Relaxed structures: Ni8GeSi3

In Ni8GeSi3, a fraction x of the Ni atoms was replaced by Pt. Every composition used one cell of 12 atoms with 8 of these sites, and the atoms and the lattice relaxed.

Ni8GeSi3 (Pm), relaxed in LDA (SIESTA):
{"group": "Pm", "cell": {"a": 4.886, "b": 3.698, "c": 6.988, "beta": 90.35}, "sites": [["Ge", "1b", 0.2079, 0.5, 0.1125], ["Ni", "1a", 0.335, 0, 0.9329], ["Ni", "1a", 0.4573, 0, 0.2958], ["Ni", "1a", 0.8259, 0, 0.5621], ["Ni", "1a", 0.9483, 0, 0.2136], ["Ni", "1b", 0.04, 0.5, 0.7865], ["Ni", "1b", 0.1699, 0.5, 0.4444], ["Ni", "1b", 0.5418, 0.5, 0.7077], ["Ni", "1b", 0.6796, 0.5, 0.0579], ["Si", "1a", 0.2918, 0, 0.6111], ["Si", "1a", 0.796, 0, 0.8871], ["Si", "1b", 0.7066, 0.5, 0.3883]]}

Ni7PtGeSi3 (Pm), relaxed in LDA (SIESTA):
{"group": "Pm", "cell": {"a": 5.054, "b": 3.738, "c": 7.021, "beta": 90.67}, "sites": [["Ge", "1b", 0.1995, 0.5, 0.8977], ["Ni", "1a", 0.3362, 0, 0.0693], ["Ni", "1a", 0.8356, 0, 0.434], ["Ni", "1a", 0.9571, 0, 0.7975], ["Ni", "1b", 0.0311, 0.5, 0.2119], ["Ni", "1b", 0.1653, 0.5, 0.553], ["Ni", "1b", 0.5381, 0.5, 0.2945], ["Ni", "1b", 0.6779, 0.5, 0.9422], ["Pt", "1a", 0.4655, 0, 0.6997], ["Si", "1a", 0.2762, 0, 0.3788], ["Si", "1a", 0.7832, 0, 0.1144], ["Si", "1b", 0.7343, 0.5, 0.6069]]}

Ni2Pt6GeSi3 (Pm), relaxed in LDA (SIESTA):
{"group": "Pm", "cell": {"a": 6.143, "b": 3.597, "c": 7.593, "beta": 95.75}, "sites": [["Ge", "1b", 0.2483, 0.5, 0.8946], ["Ni", "1a", 0.9286, 0, 0.8026], ["Ni", "1b", 0.476, 0.5, 0.377], ["Pt", "1a", 0.4178, 0, 0.1183], ["Pt", "1a", 0.4841, 0, 0.6465], ["Pt", "1a", 0.832, 0, 0.4039], ["Pt", "1b", 0.0605, 0.5, 0.1669], ["Pt", "1b", 0.1242, 0.5, 0.5867], ["Pt", "1b", 0.6535, 0.5, 0.914], ["Si", "1a", 0.2327, 0, 0.3846], ["Si", "1a", 0.799, 0, 0.0933], ["Si", "1b", 0.7433, 0.5, 0.6117]]}

Pt8GeSi3 (Pm), relaxed in PBE (VASP):
{"group": "Pm", "cell": {"a": 6.52, "b": 3.702, "c": 7.576, "beta": 90.49}, "sites": [["Ge", "1b", 0.2496, 0.5, 0.8818], ["Pt", "1a", 0.3804, 0, 0.1012], ["Pt", "1a", 0.4763, 0, 0.6456], ["Pt", "1a", 0.8706, 0, 0.4096], ["Pt", "1a", 0.9501, 0, 0.8395], ["Pt", "1b", 0.0275, 0.5, 0.1483], ["Pt", "1b", 0.1266, 0.5, 0.5783], ["Pt", "1b", 0.532, 0.5, 0.3586], ["Pt", "1b", 0.6305, 0.5, 0.9154], ["Si", "1a", 0.2487, 0, 0.3871], ["Si", "1a", 0.7543, 0, 0.115], ["Si", "1b", 0.7534, 0.5, 0.6198]]}

Pt8GeSi3 (Pm), relaxed in LDA (SIESTA):
{"group": "Pm", "cell": {"a": 6.456, "b": 3.639, "c": 7.387, "beta": 90.42}, "sites": [["Ge", "1b", 0.2508, 0.5, 0.8778], ["Pt", "1a", 0.3753, 0, 0.0925], ["Pt", "1a", 0.4741, 0, 0.6474], ["Pt", "1a", 0.8639, 0, 0.4189], ["Pt", "1a", 0.9522, 0, 0.8394], ["Pt", "1b", 0.0305, 0.5, 0.155], ["Pt", "1b", 0.1311, 0.5, 0.5711], ["Pt", "1b", 0.5339, 0.5, 0.3513], ["Pt", "1b", 0.636, 0.5, 0.9217], ["Si", "1a", 0.2465, 0, 0.3814], ["Si", "1a", 0.7523, 0, 0.1204], ["Si", "1b", 0.7533, 0.5, 0.623]]}
